Relaxed structures: ZrN

In ZrN, a fraction x of the N atoms was replaced by C. Every composition used one cell of 16 atoms with 8 of these sites, and the atoms and the lattice relaxed.

Zr8CN7 (Fm-3m), relaxed in PBE (VASP):
{"group": "Fm-3m", "cell": {"a": 9.224}, "sites": [["C", "4b", 0, 0, 0.5], ["N", "4a", 0, 0, 0], ["N", "24d", 0, 0.25, 0.25], ["Zr", "8c", 0.25, 0.25, 0.25], ["Zr", "24e", 0, 0, 0.2523]]}
